Relaxed structures: Pb5SnS6

Films of Pb5SnS6 with (010) faces were cut to different thicknesses. Each has the bulk's composition, and bare surfaces. Indices refer to the conventional cell of the ordered crystal (C2/m). On the cubic axes of the simpler crystal in which Sn and Pb aren't told apart, (010) is of the type {110}. The in-plane lattice was held at the bulk's, and all atoms relaxed.

Pb5SnS6 (C2/m), relaxed in r2SCAN:
{"group": "C2/m", "cell": {"a": 7.287, "b": 12.62, "c": 7.286, "beta": 109.47}, "sites": [["Pb", "2a", 0, 0, 0], ["Pb", "4g", 0, 0.333, 0], ["Pb", "4h", 0, 0.1668, 0.5], ["S", "4i", 0.2453, 0.5, 0.2513], ["S", "8j", 0.2462, 0.3359, 0.7464], ["Sn", "2d", 0, 0.5, 0.5]]}

Pb5SnS6 (C2/m), relaxed in r2SCAN+rVV10:
{"group": "C2/m", "cell": {"a": 7.247, "b": 12.551, "c": 7.246, "beta": 109.47}, "sites": [["Pb", "2a", 0, 0, 0], ["Pb", "4g", 0, 0.3327, 0], ["Pb", "4h", 0, 0.1666, 0.5], ["S", "4i", 0.2452, 0.5, 0.2513], ["S", "8j", 0.2461, 0.3359, 0.7463], ["Sn", "2d", 0, 0.5, 0.5]]}

The (010) surface of Pb5SnS6 (C2/m), 6.2 Å film, relaxed in r2SCAN:
12
Lattice="7.2862 0.0004 0 -2.4288 6.8694 0 0 0 17.1796" pbc="T T F"
Pb 0 0 6.617
Pb 2.429 3.435 6.617
S 4.74 1.551 6.743
S 0.118 5.319 6.743
Sn 3.643 0 8.59
S 1.254 1.689 8.59
Pb -1.214 3.435 8.59
S 3.603 5.181 8.59
S 4.74 1.551 10.437
S 0.118 5.319 10.437
Pb 0 0 10.562
Pb 2.429 3.435 10.562

The (010) surface of Pb5SnS6 (C2/m), 6.2 Å film, relaxed in PBEsol:
12
Lattice="7.1956 -0.0005 0 -2.3995 6.7863 0 0 0 17.1796" pbc="T T F"
Pb 0 0 6.63
Pb 2.398 3.393 6.63
S 4.688 1.543 6.744
S 0.108 5.243 6.744
Sn 3.598 0 8.59
S 1.237 1.669 8.59
Pb -1.2 3.393 8.59
S 3.559 5.116 8.59
S 4.688 1.543 10.436
S 0.108 5.243 10.436
Pb 0 0 10.55
Pb 2.398 3.393 10.55

The (010) surface of Pb5SnS6 (C2/m), 12.5 Å film, relaxed in r2SCAN:
24
Lattice="7.2858 0.0003 0 -2.4288 6.8698 0 0 0 23.4054" pbc="T T F"
Pb 0 0 6.289
Pb 2.428 3.435 6.271
S 4.815 1.65 6.552
S 0.042 5.22 6.552
S 1.23 1.724 8.02
S 3.627 5.146 8.02
Sn 3.643 0 8.218
Pb -1.214 3.435 8.319
Pb 0 0 10.663
Pb 2.428 3.435 10.728
S 4.878 1.764 10.912
S -0.021 5.106 10.912
S 1.194 1.672 12.493
S 3.663 5.199 12.493
Pb 3.643 0 12.678
Pb -1.214 3.435 12.742
Pb 0 0 15.086
Sn 2.428 3.435 15.187
S 4.841 1.711 15.385
S 0.016 5.159 15.385
S 1.257 1.785 16.854
S 3.6 5.085 16.854
Pb 3.643 0 17.135
Pb -1.214 3.435 17.116

The (010) surface of Pb5SnS6 (C2/m), 12.5 Å film, relaxed in PBEsol:
24
Lattice="7.1956 -0.0005 0 -2.3995 6.7863 0 0 0 23.4054" pbc="T T F"
Pb 0 0 6.487
Pb 2.398 3.393 6.471
S 4.755 1.631 6.648
S 0.041 5.155 6.648
S 1.221 1.695 8.247
S 3.575 5.09 8.247
Sn 3.598 0 8.363
Pb -1.2 3.393 8.426
Pb 0 0 10.707
Pb 2.398 3.393 10.743
S 4.808 1.723 10.839
S -0.012 5.062 10.839
S 1.188 1.669 12.566
S 3.608 5.116 12.566
Pb 3.598 0 12.662
Pb -1.2 3.393 12.698
Pb 0 0 14.98
Sn 2.398 3.393 15.042
S 4.774 1.697 15.158
S 0.022 5.088 15.158
S 1.241 1.762 16.757
S 3.555 5.024 16.757
Pb 3.598 0 16.934
Pb -1.2 3.393 16.918

The (010) surface of Pb5SnS6 (C2/m), 18.7 Å film, relaxed in r2SCAN:
36
Lattice="7.2858 0.0003 0 -2.4288 6.8698 0 0 0 29.6311" pbc="T T F"
Pb 0 0 6.427
Pb 2.428 3.435 6.429
S 4.801 1.64 6.518
S 0.056 5.23 6.518
Sn 3.643 0 8.233
S 1.223 1.708 8.224
S 3.634 5.162 8.224
Pb -1.214 3.435 8.353
Pb 0 0 10.677
S 4.899 1.766 10.683
Pb 2.428 3.435 10.674
S -0.042 5.104 10.683
Pb 3.643 0 12.668
S 1.23 1.731 12.677
Pb -1.214 3.435 12.665
S 3.627 5.139 12.677
Pb 0 0 14.816
S 4.779 1.698 14.816
Sn 2.428 3.435 14.816
S 0.078 5.172 14.816
Pb 3.643 0 16.963
S 1.23 1.731 16.954
Pb -1.214 3.435 16.966
S 3.627 5.139 16.954
S 4.899 1.766 18.948
S -0.042 5.104 18.948
Pb 0 0 18.954
Pb 2.428 3.435 18.957
Pb -1.214 3.435 21.278
Sn 3.643 0 21.398
S 1.223 1.708 21.407
S 3.634 5.162 21.407
S 4.801 1.64 23.114
S 0.056 5.23 23.114
Pb 0 0 23.204
Pb 2.428 3.435 23.202

The (010) surface of Pb5SnS6 (C2/m), 18.7 Å film, relaxed in PBEsol:
36
Lattice="7.1956 -0.0005 0 -2.3995 6.7863 0 0 0 29.6311" pbc="T T F"
Pb 0 0 6.578
Pb 2.398 3.393 6.58
S 4.746 1.626 6.652
S 0.05 5.159 6.652
Sn 3.598 0 8.41
S 1.217 1.68 8.396
S 3.579 5.106 8.396
Pb -1.2 3.393 8.467
Pb 0 0 10.728
S 4.808 1.703 10.712
Pb 2.398 3.393 10.717
S -0.012 5.083 10.712
Pb 3.598 0 12.708
S 1.215 1.716 12.729
Pb -1.2 3.393 12.697
S 3.582 5.07 12.729
Pb 0 0 14.816
S 4.752 1.716 14.816
Sn 2.398 3.393 14.816
S 0.044 5.07 14.816
Pb 3.598 0 16.923
S 1.215 1.716 16.902
Pb -1.2 3.393 16.934
S 3.582 5.07 16.902
Pb 0 0 18.903
S 4.808 1.703 18.919
Pb 2.398 3.393 18.914
S -0.012 5.083 18.919
Sn 3.598 0 21.221
S 1.217 1.68 21.236
Pb -1.2 3.393 21.164
S 3.579 5.106 21.236
S 4.746 1.626 22.979
S 0.05 5.159 22.979
Pb 0 0 23.053
Pb 2.398 3.393 23.051

The (010) surface of Pb5SnS6 (C2/m), 18.7 Å film, relaxed in r2SCAN+rVV10:
36
Lattice="7.2464 0.0003 0 -2.4157 6.8322 0 0 0 29.6311" pbc="T T F"
Pb 0 0 6.485
Pb 2.415 3.416 6.486
S 4.776 1.633 6.573
S 0.055 5.2 6.573
Sn 3.623 0 8.305
S 1.218 1.697 8.294
S 3.612 5.135 8.294
Pb -1.208 3.416 8.409
Pb 0 0 10.695
S 4.865 1.747 10.699
Pb 2.415 3.416 10.688
S -0.034 5.085 10.699
Pb 3.623 0 12.682
S 1.223 1.724 12.697
Pb -1.208 3.416 12.686
S 3.607 5.109 12.697
Pb 0 0 14.816
S 4.761 1.698 14.816
Sn 2.415 3.416 14.816
S 0.07 5.134 14.816
Pb 3.623 0 16.949
S 1.223 1.724 16.934
Pb -1.208 3.416 16.945
S 3.607 5.109 16.934
Pb 0 0 18.936
S 4.865 1.747 18.932
Pb 2.415 3.416 18.943
S -0.034 5.085 18.932
Pb -1.208 3.416 21.222
Sn 3.623 0 21.326
S 1.218 1.697 21.337
S 3.612 5.135 21.337
Pb 0 0 23.147
S 4.776 1.633 23.058
Pb 2.415 3.416 23.145
S 0.055 5.2 23.058
